Relaxed structures: Ru3Rh2Al5

The amount of Sn in Ru3Rh2Al5 was varied, by putting it in place of one Al atom (next to 4 Rh and 4 Ru) in cells of 20 and 10 atoms. In each cell the atoms and the lattice relaxed.

Ru3Rh2Al5 (C2/m), relaxed in r2SCAN (VASP):
{"group": "C2/m", "cell": {"a": 12.627, "b": 4.215, "c": 5.157, "beta": 105.76}, "sites": [["Al", "2b", 0, 0.5, 0], ["Al", "4i", 0.0969, 0, 0.4009], ["Al", "4i", 0.1983, 0.5, 0.8013], ["Rh", "4i", 0.2012, 0.5, 0.3047], ["Ru", "2d", 0, 0.5, 0.5], ["Ru", "4i", 0.1023, 0, 0.9062]]}

Sn substituting for Al (next to 4 Rh and 4 Ru) in Ru3Rh2Al5 (C2/m), 10% Sn, relaxed in PBEsol (GPAW):
20
Lattice="-6.3661 2.1245 -0.0057 1.4106 4.2503 -5.0024 1.4108 -4.2472 -4.9997" pbc="T T T"
Al -2.902 2.124 -7.991
Al 0.762 -0.023 -6.983
Rh -0.726 2.123 -6.479
Al -2.166 0.024 -6.018
Al -2.149 4.227 -6.011
Ru -3.545 -2.125 -5.493
Ru -3.519 2.13 -5.474
Al -4.925 0.007 -5.023
Al -4.939 4.245 -5.008
Ru -0.011 0.028 -4.538
Ru -0.004 4.224 -4.537
Sn -1.403 -2.123 -4.005
Al -1.393 2.126 -4.007
Rh -2.847 0.035 -3.476
Rh -2.842 4.217 -3.475
Al -4.299 2.129 -3.006
Ru -5.639 0.004 -2.491
Ru 0.707 2.122 -2.51
Al -0.668 0.026 -1.993
Rh -2.125 2.128 -1.565

Sn substituting for Al (next to 4 Rh and 4 Ru) in Ru3Rh2Al5 (C2/m), 20% Sn, relaxed in PBEsol (GPAW):
10
Lattice="0 4.2737 0 -1.4248 0 5.0507 6.4171 -2.1368 0.0015" pbc="T T T"
Ru 5.007 2.137 0.46
Sn 3.583 0 1.009
Rh 2.101 2.137 1.556
Al 0.633 0 2.033
Ru -0.693 2.137 2.532
Al 4.345 2.137 3.066
Rh 2.845 0 3.518
Al 1.386 2.137 4.013
Ru 0.004 0 4.564
Al -1.38 2.137 5.034

Sn substituting for Al (next to 4 Rh and 4 Ru) in Ru3Rh2Al5 (C2/m), 20% Sn, relaxed in r2SCAN (VASP):
10
Lattice="0 4.2778 0 -1.4248 0 5.0552 6.4265 -2.1389 0.0042" pbc="T T T"
Ru 5.016 2.139 0.46
Sn 3.588 0 1.012
Rh 2.103 2.139 1.56
Al 0.631 0 2.035
Ru -0.691 2.139 2.537
Al 4.358 2.139 3.073
Rh 2.85 0 3.522
Al 1.387 2.139 4.015
Ru 0.005 0 4.567
Al -1.378 2.139 5.039
